Relaxed structures: SiP2O7

The crystal structure of SiP2O7 was changed from P63/m to P63 or P21/c. The composition was held, and the atoms and the lattice relaxed within each structure's symmetry.

SiP2O7 (P21/c), relaxed in PBEsol (VASP):
{"group": "P2_1/c", "cell": {"a": 4.318, "b": 7.168, "c": 6.307, "beta": 103.76}, "sites": [["O", "2c", 0, 0, 0.5], ["O", "4e", 0.1904, 0.6445, 0.3616], ["O", "4e", 0.2633, 0.206, 0.9091], ["O", "4e", 0.3518, 0.5114, 0.7383], ["P", "4e", 0.1128, 0.112, 0.3165], ["Si", "2b", 0.5, 0, 0]]}
